Relaxed structures: LaNi4In6

Films of LaNi4In6 were cut with (001) or (100) faces. Each has the bulk's composition, and bare surfaces. Indices refer to the conventional cell of the ordered crystal (I-42m). The in-plane lattice was held at the bulk's, and all atoms relaxed.

The (100) surface of LaNi4In6 (I-42m), 10.0 Å film, relaxed in r2SCAN:
33
Lattice="6.7241 0 0 0 9.5201 0 0 0 22.1221" pbc="T T F"
In 4.645 1.945 6.532
In 2.079 7.575 6.532
Ni 2.389 0.703 6.86
Ni 4.335 8.817 6.86
In 0 0 7.5
In 0 4.76 7.559
La 3.362 4.76 7.69
Ni 4.498 0.641 8.853
Ni 2.226 8.879 8.853
In 2.107 2.008 9.013
In 4.617 7.512 9.013
In 5.492 2.817 9.786
In 1.232 6.703 9.786
Ni 1.089 4.101 9.963
Ni 5.636 5.419 9.963
La 0 0 11.061
In 3.362 0 11.061
In 3.362 4.76 11.061
Ni 5.636 4.101 12.16
Ni 1.089 5.419 12.16
In 1.232 2.817 12.336
In 5.492 6.703 12.336
In 4.617 2.008 13.109
In 2.107 7.512 13.109
Ni 2.226 0.641 13.269
Ni 4.498 8.879 13.269
La 3.362 4.76 14.432
In 0 0 14.622
In 0 4.76 14.564
Ni 4.335 0.703 15.262
Ni 2.389 8.817 15.262
In 2.079 1.945 15.59
In 4.645 7.575 15.59

The (100) surface of LaNi4In6 (I-42m), 10.0 Å film, relaxed in PBEsol:
33
Lattice="6.669 0 0 0 9.4693 0 0 0 22.1221" pbc="T T F"
In 4.622 1.965 6.576
In 2.047 7.505 6.576
Ni 2.377 0.707 6.884
Ni 4.292 8.762 6.884
In 0 0 7.537
In 0 4.735 7.562
La 3.334 4.735 7.751
Ni 4.454 0.636 8.865
Ni 2.215 8.834 8.865
In 2.084 2.002 9.035
In 4.585 7.467 9.035
In 5.448 2.789 9.8
In 1.22 6.681 9.8
Ni 1.077 4.091 9.965
Ni 5.592 5.378 9.965
La 0 0 11.061
In 3.334 0 11.061
In 3.334 4.735 11.061
Ni 5.592 4.091 12.157
Ni 1.077 5.378 12.157
In 1.22 2.789 12.322
In 5.448 6.681 12.322
In 4.585 2.002 13.087
In 2.084 7.467 13.087
Ni 2.215 0.636 13.257
Ni 4.454 8.834 13.257
La 3.334 4.735 14.372
In 0 0 14.585
In 0 4.735 14.56
Ni 4.292 0.707 15.238
Ni 2.377 8.762 15.238
In 2.047 1.965 15.546
In 4.622 7.505 15.546
